Relaxed structures: Hf2N2S

In Hf2N2S, one Hf atom in 12 was replaced by Ti or V. All runs used one cell of 30 atoms, in which the atoms and the lattice relaxed.

Ti substituting for Hf in Hf2N2S (P-3m1), 1 in 12, relaxed in r2SCAN (VASP):
{"group": "P31m", "cell": {"a": 6.158, "c": 12.774}, "sites": [["Hf", "1a", 0, 0, 0.8508], ["Hf", "2b", "1/3", "2/3", 0.3544], ["Hf", "2b", "1/3", "2/3", 0.8512], ["Hf", "3c", 0, 0.6655, 0.149], ["Hf", "3c", 0, 0.6662, 0.6465], ["N", "1a", 0, 0, 0.1826], ["N", "1a", 0, 0, 0.6821], ["N", "2b", "1/3", "2/3", 0.1859], ["N", "2b", "1/3", "2/3", 0.6829], ["N", "3c", 0, 0.6668, 0.8173], ["N", "3c", 0, 0.6782, 0.3181], ["S", "3c", 0, 0.3335, 0.0019], ["S", "3c", 0, 0.336, 0.4995], ["Ti", "1a", 0, 0, 0.3387]]}

Ti substituting for Hf in Hf2N2S (P-3m1), 1 in 12, relaxed in PBEsol (VASP):
{"group": "P31m", "cell": {"a": 6.129, "c": 12.662}, "sites": [["Hf", "1a", 0, 0, 0.8515], ["Hf", "2b", "1/3", "2/3", 0.3548], ["Hf", "2b", "1/3", "2/3", 0.8518], ["Hf", "3c", 0, 0.6658, 0.1486], ["Hf", "3c", 0, 0.6662, 0.646], ["N", "1a", 0, 0, 0.1824], ["N", "1a", 0, 0, 0.6818], ["N", "2b", "1/3", "2/3", 0.1855], ["N", "2b", "1/3", "2/3", 0.6824], ["N", "3c", 0, 0.6667, 0.8176], ["N", "3c", 0, 0.6786, 0.3187], ["S", "3c", 0, 0.3335, 0.0018], ["S", "3c", 0, 0.3341, 0.4991], ["Ti", "1a", 0, 0, 0.3397]]}

V substituting for Hf in Hf2N2S (P-3m1), 1 in 12, spin-polarized, relaxed in r2SCAN (VASP):
{"group": "P31m", "cell": {"a": 6.149, "c": 12.782}, "sites": [["Hf", "1a", 0, 0, 0.8504], ["Hf", "2b", "1/3", "2/3", 0.3553], ["Hf", "2b", "1/3", "2/3", 0.8512], ["Hf", "3c", 0, 0.6652, 0.1489], ["Hf", "3c", 0, 0.6659, 0.6461], ["N", "1a", 0, 0, 0.1806], ["N", "1a", 0, 0, 0.6818], ["N", "2b", "1/3", "2/3", 0.187], ["N", "2b", "1/3", "2/3", 0.6833], ["N", "3c", 0, 0.6669, 0.8175], ["N", "3c", 0, 0.6836, 0.3185], ["S", "3c", 0, 0.3342, 0.0024], ["S", "3c", 0, 0.3392, 0.4999], ["V", "1a", 0, 0, 0.3341]]}

V substituting for Hf in Hf2N2S (P-3m1), 1 in 12, spin-polarized, relaxed in PBEsol (VASP):
{"group": "P31m", "cell": {"a": 6.12, "c": 12.682}, "sites": [["Hf", "1a", 0, 0, 0.8507], ["Hf", "2b", "1/3", "2/3", 0.3561], ["Hf", "2b", "1/3", "2/3", 0.8516], ["Hf", "3c", 0, 0.6636, 0.1483], ["Hf", "3c", 0, 0.6658, 0.6457], ["N", "1a", 0, 0, 0.1789], ["N", "1a", 0, 0, 0.6815], ["N", "2b", "1/3", "2/3", 0.1874], ["N", "2b", "1/3", "2/3", 0.6834], ["N", "3c", 0, 0.667, 0.8181], ["N", "3c", 0, 0.6871, 0.3193], ["S", "3c", 0, 0.3341, 0.0029], ["S", "3c", 0, 0.3403, 0.5001], ["V", "1a", 0, 0, 0.3289]]}
